Relaxed structures: SnGeO4

Films of SnGeO4 with (100) faces were cut to different thicknesses. Each has the bulk's composition, and bare surfaces. The in-plane lattice was held at the bulk's, and all atoms relaxed.

The (100) surface of SnGeO4 (P-421m), 4.6 Å film, relaxed in r2SCAN (VASP):
12
Lattice="4.5881 0 0 0 6.0975 0 0 0 17.1431" pbc="T T F"
O 0.7 3.342 6.327
O 0.898 0.229 6.582
Ge 0.425 4.808 7.271
Sn 0.609 1.878 7.642
O 3.314 4.994 7.731
O 3.231 2.033 8.264
O 0.937 4.064 8.879
O 1.02 1.104 9.412
Sn 2.903 4.22 9.501
Ge 2.719 1.29 9.872
O 3.192 5.869 10.561
O 2.994 2.755 10.816

The (100) surface of SnGeO4 (P-421m), 6.9 Å film, relaxed in r2SCAN (VASP):
18
Lattice="4.5881 0 0 0 6.0975 0 0 0 19.4426" pbc="T T F"
O 0.552 2.45 6.38
O 0.758 5.217 6.498
Sn 0.038 0.787 7.365
Ge 0.115 3.811 7.475
O 3.593 5.228 8.179
O 3.511 2.35 8.264
O 1.365 0.849 8.896
O 1.303 3.705 8.876
Ge 2.294 2.285 9.721
Sn 2.294 5.305 9.721
O 3.223 0.849 10.546
O 3.285 3.705 10.567
O 1.077 2.35 11.179
O 0.995 5.228 11.264
Ge 4.473 3.811 11.968
Sn 4.55 0.787 12.077
O 3.83 5.217 12.945
O 4.036 2.45 13.063

The (100) surface of SnGeO4 (P-421m), 9.2 Å film, relaxed in r2SCAN (VASP):
24
Lattice="4.5881 0 0 0 6.0975 0 0 0 21.7421" pbc="T T F"
O 0.599 2.469 6.372
O 0.814 5.238 6.492
Sn 0.102 0.807 7.366
Ge 0.173 3.831 7.468
O 3.658 5.245 8.183
O 3.581 2.363 8.274
O 1.424 0.87 8.901
O 1.372 3.717 8.854
Ge 2.359 2.315 9.719
Sn 2.352 5.307 9.722
O 3.211 0.861 10.577
O 3.294 3.715 10.611
O 1 2.383 11.131
O 0.917 5.237 11.165
Sn 0.058 0.79 12.02
Ge 0.065 3.782 12.023
O 3.718 5.227 12.841
O 3.667 2.381 12.888
O 1.287 3.734 13.468
O 1.364 0.852 13.559
Ge 2.467 2.267 14.274
Sn 2.396 5.291 14.376
O 3.108 0.86 15.251
O 2.893 3.629 15.371
